Relaxed structures: WMo3S7Te

Biaxial strain was applied to WMo3S7Te in the (0001) plane. Positive strain is tensile. Indices refer to the conventional cell of the ordered crystal (P3m1). The atoms and the rest of the lattice relaxed, so that the only stress is the imposed one.

WMo3S7Te (P3m1), -2% biaxial strain in the (0001) plane, relaxed in PBE+D3(BJ) (VASP):
{"group": "P3m1", "cell": {"a": 3.125, "c": 24.777}, "sites": [["Mo", "1a", 0, 0, 0.621], ["Mo", "1c", "2/3", "1/3", 0.377], ["Mo", "1c", "2/3", "1/3", 0.8636], ["S", "1a", 0, 0, 0.3135], ["S", "1a", 0, 0, 0.4405], ["S", "1a", 0, 0, 0.8012], ["S", "1c", "2/3", "1/3", 0.0683], ["S", "1c", "2/3", "1/3", 0.1963], ["S", "1c", "2/3", "1/3", 0.5575], ["S", "1c", "2/3", "1/3", 0.6845], ["Te", "1a", 0, 0, 0.9444], ["W", "1a", 0, 0, 0.1323]]}

WMo3S7Te (P3m1), -1% biaxial strain in the (0001) plane, relaxed in PBE+D3(BJ) (VASP):
{"group": "P3m1", "cell": {"a": 3.157, "c": 24.688}, "sites": [["Mo", "1a", 0, 0, 0.621], ["Mo", "1c", "2/3", "1/3", 0.377], ["Mo", "1c", "2/3", "1/3", 0.8636], ["S", "1a", 0, 0, 0.3138], ["S", "1a", 0, 0, 0.4403], ["S", "1a", 0, 0, 0.8015], ["S", "1c", "2/3", "1/3", 0.0685], ["S", "1c", "2/3", "1/3", 0.196], ["S", "1c", "2/3", "1/3", 0.5578], ["S", "1c", "2/3", "1/3", 0.6844], ["Te", "1a", 0, 0, 0.944], ["W", "1a", 0, 0, 0.1322]]}

WMo3S7Te (P3m1), +1% biaxial strain in the (0001) plane, relaxed in PBE+D3(BJ) (VASP):
{"group": "P3m1", "cell": {"a": 3.221, "c": 24.52}, "sites": [["Mo", "1a", 0, 0, 0.6211], ["Mo", "1c", "2/3", "1/3", 0.377], ["Mo", "1c", "2/3", "1/3", 0.8635], ["S", "1a", 0, 0, 0.3142], ["S", "1a", 0, 0, 0.4399], ["S", "1a", 0, 0, 0.8019], ["S", "1c", "2/3", "1/3", 0.0689], ["S", "1c", "2/3", "1/3", 0.1955], ["S", "1c", "2/3", "1/3", 0.5583], ["S", "1c", "2/3", "1/3", 0.684], ["Te", "1a", 0, 0, 0.9433], ["W", "1a", 0, 0, 0.1322]]}

WMo3S7Te (P3m1), +2% biaxial strain in the (0001) plane, relaxed in PBE+D3(BJ) (VASP):
{"group": "P3m1", "cell": {"a": 3.253, "c": 24.439}, "sites": [["Mo", "1a", 0, 0, 0.6212], ["Mo", "1c", "2/3", "1/3", 0.377], ["Mo", "1c", "2/3", "1/3", 0.8635], ["S", "1a", 0, 0, 0.3144], ["S", "1a", 0, 0, 0.4398], ["S", "1a", 0, 0, 0.8022], ["S", "1c", "2/3", "1/3", 0.0691], ["S", "1c", "2/3", "1/3", 0.1952], ["S", "1c", "2/3", "1/3", 0.5585], ["S", "1c", "2/3", "1/3", 0.6839], ["Te", "1a", 0, 0, 0.943], ["W", "1a", 0, 0, 0.1322]]}

WMo3S7Te (P3m1), +2% biaxial strain in the (0001) plane, other dimensions held, relaxed in PBE+D3(BJ) (VASP):
{"group": "P3m1", "cell": {"a": 3.253, "c": 24.619}, "sites": [["Mo", "1a", 0, 0, 0.6212], ["Mo", "1c", "2/3", "1/3", 0.377], ["Mo", "1c", "2/3", "1/3", 0.8636], ["S", "1a", 0, 0, 0.3148], ["S", "1a", 0, 0, 0.4393], ["S", "1a", 0, 0, 0.8027], ["S", "1c", "2/3", "1/3", 0.0694], ["S", "1c", "2/3", "1/3", 0.1947], ["S", "1c", "2/3", "1/3", 0.559], ["S", "1c", "2/3", "1/3", 0.6835], ["Te", "1a", 0, 0, 0.9426], ["W", "1a", 0, 0, 0.132]]}
